Relaxed structures: YAlO3

In YAlO3, one Y atom in 8 was replaced by Ca or Ba. All runs used one cell of 40 atoms, in which the atoms and the lattice relaxed.

Ca substituting for Y in YAlO3 (Pnma), 1 in 8, spin-polarized, relaxed in r2SCAN:
40
Lattice="-5.3175 0 -5.1906 5.3168 0 -5.1899 -0.0004 -7.3773 -5.1903" pbc="T T T"
O -1.137 -7.088 -14.084
Al 2.635 -7.368 -12.975
Ca 0.242 -5.533 -13.021
O -0.123 -5.533 -10.736
Al -5.309 -7.372 -10.371
Al 0.003 -7.372 -10.388
Al 0.003 -3.694 -10.388
Y -2.395 -5.533 -10.309
Y 2.941 -5.533 -10.325
O 0.112 -1.85 -9.95
O -3.736 -7.098 -9.336
O 1.552 -7.05 -9.304
O -3.736 -3.968 -9.336
O 1.552 -4.016 -9.304
O -1.104 -7.077 -8.855
O -1.104 -3.989 -8.855
O 4.18 -3.978 -8.894
O -2.555 -1.84 -8.204
O 2.762 -1.848 -8.204
Y 0.259 -5.533 -7.857
Al 2.66 -7.369 -7.786
Al -2.681 -3.698 -7.785
Al 2.66 -3.697 -7.786
Y -0.278 -1.839 -7.723
O -2.727 -5.533 -7.365
O 2.532 -5.533 -7.349
O 1.101 -3.364 -6.718
O -4.195 -3.344 -6.691
O 1.122 -0.345 -6.691
O -1.546 -3.359 -6.274
O 3.769 -3.369 -6.272
O -1.548 -0.32 -6.272
O 3.771 -0.329 -6.274
O -0.105 -5.533 -5.627
Al 0.008 -3.694 -5.18
Y -2.929 -1.841 -5.247
Y 2.389 -1.847 -5.247
O 0.112 -1.839 -4.76
Y -0.277 -1.849 -2.533
O 1.101 -0.325 -1.527

Ca substituting for Y in YAlO3 (Pnma), 1 in 8, spin-polarized, relaxed in PBEsol:
40
Lattice="-5.3203 0 -5.1771 5.3164 0 -5.1732 -0.0019 -7.3623 -5.1751" pbc="T T T"
O -1.133 -7.058 -14.034
Ca 0.251 -5.522 -12.986
Al 2.632 -7.353 -12.936
O -0.136 -5.522 -10.722
Al 0 -7.356 -10.357
Al 0 -3.688 -10.357
Al -5.315 -7.357 -10.341
Y -2.382 -5.522 -10.274
Y 2.954 -5.522 -10.289
O 0.116 -1.846 -9.903
O -3.729 -7.075 -9.321
O 1.557 -7.023 -9.284
O -3.729 -3.969 -9.321
O 1.557 -4.02 -9.284
O 4.188 -3.985 -8.857
O -1.1 -7.051 -8.821
O -1.1 -3.992 -8.821
O -2.55 -1.837 -8.199
O 2.768 -1.845 -8.197
Al 2.66 -7.354 -7.764
Y 0.27 -5.522 -7.843
Al -2.684 -3.69 -7.763
Al 2.66 -3.689 -7.764
Y -0.297 -1.837 -7.693
O -2.74 -5.522 -7.326
O 2.52 -5.522 -7.308
O -4.205 -3.321 -6.68
O 1.091 -3.346 -6.706
O 1.113 -0.36 -6.678
O -1.557 -3.341 -6.248
O 3.76 -3.35 -6.244
O -1.559 -0.331 -6.246
O 3.762 -0.341 -6.246
O -0.114 -5.522 -5.629
Al 0.006 -3.687 -5.164
Y -2.946 -1.837 -5.238
Y 2.373 -1.845 -5.236
O 0.118 -1.835 -4.728
Y -0.295 -1.844 -2.518
O 1.093 -0.336 -1.531

Ba substituting for Y in YAlO3 (Pnma), 1 in 8, spin-polarized, relaxed in r2SCAN:
40
Lattice="-5.3482 0 -5.2534 5.3194 0 -5.2237 -0.0144 -7.4321 -5.2385" pbc="T T T"
O -1.274 -7.228 -14.332
Ba 0.064 -5.574 -13.083
O -0.143 -5.574 -10.638
Y -2.453 -5.574 -10.397
Y 2.877 -5.574 -10.445
Al -0.015 -3.687 -10.438
O 0.099 -1.859 -10.034
O -3.75 -7.188 -9.454
O -3.75 -3.96 -9.454
O 1.521 -7.107 -9.361
O 1.521 -4.041 -9.361
O 4.074 -3.92 -9.078
O -1.132 -7.176 -8.93
O -1.132 -3.973 -8.93
O 2.744 -1.87 -8.269
O -2.59 -1.846 -8.284
Y 0.207 -5.574 -7.961
Al -2.689 -3.699 -7.866
Al 2.603 -3.705 -7.851
Al 2.645 -0.017 -7.851
Y -0.287 -1.854 -7.794
O -2.668 -5.574 -7.455
O 2.527 -5.574 -7.417
O 1.092 -3.382 -6.777
O -4.181 -3.34 -6.719
O 1.153 -0.376 -6.704
O 3.801 -3.422 -6.353
O -1.541 -3.35 -6.37
O 3.793 -0.366 -6.356
O -1.533 -0.294 -6.368
O -0.137 -5.574 -5.672
Al 0 -3.703 -5.276
Y 2.411 -1.867 -5.275
Y -2.923 -1.849 -5.289
Al -0.001 -0.029 -5.199
O 0.113 -1.857 -4.795
Y -0.273 -1.862 -2.555
Al 2.618 -0.011 -2.613
O 1.106 -0.334 -1.538
Al 0.015 -0.013 -0.038

Ba substituting for Y in YAlO3 (Pnma), 1 in 8, spin-polarized, relaxed in PBEsol:
40
Lattice="-5.3461 0 -5.2333 5.32 0 -5.2065 -0.0131 -7.4161 -5.2199" pbc="T T T"
O -1.263 -7.198 -14.273
Ba 0.077 -5.562 -13.037
O -0.147 -5.562 -10.611
Y -2.436 -5.562 -10.352
Y 2.899 -5.562 -10.4
Al -0.013 -3.678 -10.402
O 0.11 -1.854 -9.981
O -3.739 -7.161 -9.429
O -3.739 -3.963 -9.429
O 1.531 -7.078 -9.338
O 1.531 -4.046 -9.338
O 4.084 -3.926 -9.04
O -1.123 -7.144 -8.889
O -1.123 -3.98 -8.889
O 2.754 -1.864 -8.257
O -2.579 -1.844 -8.27
Y 0.232 -5.562 -7.94
Al -2.691 -3.693 -7.838
Al 2.61 -3.697 -7.825
Y -0.302 -1.853 -7.76
Al 2.642 -0.015 -7.824
O -2.685 -5.562 -7.411
O 2.531 -5.562 -7.374
O 1.087 -3.363 -6.762
O -4.191 -3.319 -6.704
O 1.142 -0.389 -6.691
O 3.795 -3.402 -6.324
O -1.549 -3.333 -6.34
O 3.784 -0.376 -6.327
O -1.538 -0.306 -6.338
O -0.139 -5.562 -5.67
Al 0.002 -3.698 -5.255
Y 2.398 -1.864 -5.263
Y -2.935 -1.844 -5.277
Al 0 -0.03 -5.182
O 0.123 -1.854 -4.761
Al 2.623 -0.011 -2.606
Y -0.289 -1.855 -2.541
O 1.1 -0.345 -1.542
Al 0.015 -0.01 -0.035

Ba substituting for Y in YAlO3 (Pnma), 1 in 8, spin-polarized, relaxed in HISS:
40
Lattice="-5.3327 0 -5.2202 5.3116 0 -5.1985 -0.0105 -7.3857 -5.2093" pbc="T T T"
O -1.243 -7.157 -14.234
Ba 0.083 -5.539 -13.018
O -0.117 -5.539 -10.573
Y 2.87 -5.539 -10.421
Al -0.005 -3.666 -10.381
Y -2.404 -5.539 -10.32
O 0.102 -1.84 -9.976
O -3.729 -7.145 -9.412
O -3.729 -3.934 -9.412
O 1.547 -7.073 -9.319
O 1.547 -4.005 -9.319
O 4.09 -3.921 -9.014
O -1.115 -7.139 -8.867
O -1.115 -3.939 -8.867
O 2.761 -1.869 -8.226
O -2.561 -1.824 -8.237
Y 0.223 -5.539 -7.937
Al -2.681 -3.672 -7.822
Al 2.591 -3.684 -7.793
Al 2.641 -0.021 -7.811
Y -0.297 -1.852 -7.747
O -2.675 -5.539 -7.425
O 2.524 -5.539 -7.372
O 1.081 -3.364 -6.752
O -4.176 -3.309 -6.688
O 1.146 -0.384 -6.677
O 3.787 -3.405 -6.313
O -1.549 -3.339 -6.304
O 3.773 -0.354 -6.293
O -1.535 -0.288 -6.324
O -0.144 -5.539 -5.646
Al 0.017 -3.689 -5.26
Y -2.931 -1.833 -5.258
Y 2.391 -1.859 -5.248
Al 0.006 -0.027 -5.172
O 0.113 -1.853 -4.767
Al 2.602 -0.008 -2.584
Y -0.286 -1.841 -2.538
O 1.091 -0.329 -1.542
Al 0.027 -0.004 -0.051
